Computed properties of TaWCu6 (P-6m2)

TaWCu6 was modelled from TaMoCu6 (P-6m2; itself made from TaMoCo6 by substitution) by replacing Mo by W.

Method
PBEsol: plane-wave DFT (GPAW), gave the structure
MACE-MPA-0: machine-learned potential, relaxed for itself

Computing times, on virtual CPUs of a shared server
Method | k-points | One run
PBEsol (GPAW) | 8×8×9 | 2.7 min on 2 CPUs
r2SCAN (GPAW) | 8×8×9 | 2.1 min on 8 CPUs
MACE-MPA-0 | n/a | under 1 s on 1 CPU
One run is the wall time to compute the 8-atom cell from scratch, at fixed geometry with those k-points, plus any analysis of its bands, orbitals and charges, which differs between methods.

A machine-learned potential finds that this structure, once disturbed, distorts and gains at least 59 meV per atom. The density of states is a broadened average over interpolated bands, and can be 20% or more from the value at the Fermi level itself.

Properties
Method | Formation energy (eV/atom) | Volume per atom (Å³) | Density of states at E_F (states/eV per atom)
PBEsol | 0.287 | 12.82 | 0.76
MACE-MPA-0 | 0.280 | 13.28 | n/a

It has no band gap in PBEsol, and the states at the Fermi level are mainly Cu d, Ta d and W d.

Stability
At 0 K, MACE-MPA-0 finds it unstable against strain. In PBEsol it is unstable against its elements.

Structure
{"space_group": "P-6m2 (No. 187)", "abc_angstrom": [5.349, 5.349, 4.14], "angles": [90, 90, 120], "sites": [["Cu", "3j", 0.1737, 0.3473, 0], ["Cu", "3k", 0.0026, 0.5013, 0.5], ["W", "1e", 0.6667, 0.3333, 0], ["Ta", "1b", 0, 0, 0.5]]}